Relaxed structures: NbMoC2

One point defect at a time was put into NbMoC2: C vacancy (next to 4 Mo and 2 Nb); Mo vacancy. The perfect cell has 32 atoms. Its lattice was held, and the atoms relaxed.

NbMoC2 (Pmm2), relaxed in r2SCAN (VASP):
{"group": "Pmm2", "cell": {"a": 2.846, "b": 2.984, "c": 5.162}, "sites": [["C", "1a", 0, 0, 0.3242], ["C", "1b", 0, 0.5, 0.8418], ["Mo", "1c", 0.5, 0, 0.0021], ["Nb", "1d", 0.5, 0.5, 0.4986]]}

NbMoC2 (Pmm2), relaxed in PBEsol (VASP):
{"group": "Pmm2", "cell": {"a": 2.835, "b": 2.957, "c": 5.12}, "sites": [["C", "1a", 0, 0, 0.3237], ["C", "1b", 0, 0.5, 0.8422], ["Mo", "1c", 0.5, 0, 0.0019], ["Nb", "1d", 0.5, 0.5, 0.4989]]}

A neutral C vacancy (next to 4 Mo and 2 Nb) in NbMoC2 (Pmm2), 32-atom cell, relaxed in r2SCAN (VASP):
{"group": "Fmm2", "cell": {"a": 11.385, "b": 11.937, "c": 10.325}, "sites": [["C", "4a", 0, 0, 0.9545], ["C", "8b", 0.25, 0.25, 0.4518], ["C", "8c", 0, 0.1241, 0.7109], ["C", "8c", 0, 0.1245, 0.2166], ["C", "8c", 0, 0.2477, 0.4538], ["C", "8d", 0.2459, 0, 0.4543], ["C", "16e", 0.2499, 0.1256, 0.2136], ["Mo", "16e", 0.1248, 0.1241, 0.8739], ["Mo", "16e", 0.1281, 0.1281, 0.3725], ["Nb", "8d", 0.1249, 0, 0.1265], ["Nb", "8d", 0.1271, 0, 0.6293], ["Nb", "16e", 0.1246, 0.2495, 0.6246]]}

A neutral C vacancy (next to 4 Mo and 2 Nb) in NbMoC2 (Pmm2), 32-atom cell, relaxed in PBEsol (VASP):
{"group": "Fmm2", "cell": {"a": 11.342, "b": 11.827, "c": 10.241}, "sites": [["C", "4a", 0, 0, 0.9544], ["C", "8b", 0.25, 0.25, 0.4517], ["C", "8c", 0, 0.1242, 0.7116], ["C", "8c", 0, 0.1247, 0.2167], ["C", "8c", 0, 0.2479, 0.4534], ["C", "8d", 0.2467, 0, 0.4539], ["C", "16e", 0.2499, 0.1256, 0.7138], ["Mo", "16e", 0.1248, 0.1242, 0.874], ["Mo", "16e", 0.1278, 0.1276, 0.3728], ["Nb", "8d", 0.1251, 0, 0.1264], ["Nb", "8d", 0.1266, 0, 0.6284], ["Nb", "16e", 0.1246, 0.2496, 0.6246]]}

A neutral Mo vacancy in NbMoC2 (Pmm2), 32-atom cell, relaxed in r2SCAN (VASP):
{"group": "Fmm2", "cell": {"a": 11.385, "b": 11.937, "c": 10.325}, "sites": [["C", "8d", 0.125, 0, 0.213], ["C", "8d", 0.129, 0, 0.6991], ["C", "16e", 0.1193, 0.2484, 0.213], ["C", "16e", 0.1258, 0.123, 0.4533], ["C", "16e", 0.1332, 0.1397, 0.9616], ["Mo", "4a", 0, 0, 0.373], ["Mo", "8b", 0.25, 0.25, 0.3711], ["Mo", "8c", 0, 0.2486, 0.3775], ["Mo", "8d", 0.247, 0, 0.8754], ["Nb", "8c", 0, 0.1223, 0.6252], ["Nb", "8c", 0, 0.1269, 0.1194], ["Nb", "16e", 0.2494, 0.1236, 0.6282]]}

A neutral Mo vacancy in NbMoC2 (Pmm2), 32-atom cell, relaxed in PBEsol (VASP):
{"group": "Fmm2", "cell": {"a": 11.342, "b": 11.827, "c": 10.241}, "sites": [["C", "8d", 0.1255, 0, 0.214], ["C", "8d", 0.1287, 0, 0.7002], ["C", "16e", 0.1197, 0.2482, 0.2129], ["C", "16e", 0.126, 0.1233, 0.4534], ["C", "16e", 0.1319, 0.1384, 0.9606], ["Mo", "4a", 0, 0, 0.3735], ["Mo", "8b", 0.25, 0.25, 0.3716], ["Mo", "8c", 0, 0.2488, 0.377], ["Mo", "8d", 0.2465, 0, 0.8757], ["Nb", "8c", 0, 0.1225, 0.6258], ["Nb", "8c", 0, 0.1258, 0.1195], ["Nb", "16e", 0.2495, 0.1243, 0.6276]]}
